CTiO4 (Pmn21)

This crystal was built from GeSiO4 (Pmn21; itself made from SiO2 by substitution) by replacing Ge by Sn, then replacing Si by Ti, then replacing Sn by C.

Method
PBE: plane-wave DFT (VASP), gave the structure
SevenNet-l3i5: machine-learned potential, relaxed for itself
r2SCAN: meta-GGA DFT (VASP), at the PBE geometry

Computing times, on virtual CPUs of a shared server
Method | k-points | One run
PBE (VASP) | 10×3×6 | 4.9 min on 1 CPU
r2SCAN (VASP) | 10×3×6 | 6.6 min on 2 CPUs
SevenNet-l3i5 | n/a | under 1 s on 1 CPU
One run is the wall time to compute the 12-atom cell from scratch, at fixed geometry with those k-points, plus any analysis of its bands, orbitals and charges, which differs between methods.

An atom moved by 1.3 Å as the cell relaxed, so its bonds may not be those that it was built with. The cell's proportions changed by 48% as it relaxed. A machine-learned potential finds that this structure, once disturbed, distorts and gains at least 650 meV per atom. The formation energy's elemental references include diamond-cubic C.

Properties
Property | Method and value
Band gap (eV) | PBE gives 0.72, r2SCAN gives 0.93
Formation energy (eV/atom) | PBE gives −1.470, SevenNet-l3i5 gives −1.508
Volume per atom (Å³) | PBE gives 13.64, SevenNet-l3i5 gives 13.64
Harmonic-mean electron mass (m_e) | PBE gives 1.557

In PBE the gap is direct; the valence edge is mainly O p; the conduction edge is mainly Ti d.

Stability
At 0 K, SevenNet-l3i5 finds it unstable, with imaginary vibration at the zone centre (down to 748i cm⁻¹).

Structure
The crystal is orthorhombic (Pmn21). Its primitive cell in fractional coordinates:
a, b, c = 2.652, 10.284, 6.003 Å; α, β, γ = 90°, 90°, 90°
O 0.5 0.4416 0.1869
O 0 0.5584 0.6869
O 0.5 0.2242 0.5931
O 0 0.2527 0.1099
O 0.5 0.99 0.3277
O 0 0.01 0.8277
O 0.5 0.7473 0.6099
O 0 0.7758 0.0931
Ti 0.5 0.0671 0.6261
Ti 0 0.9329 0.1261
C 0 0.3644 0.1563
C 0.5 0.6356 0.6563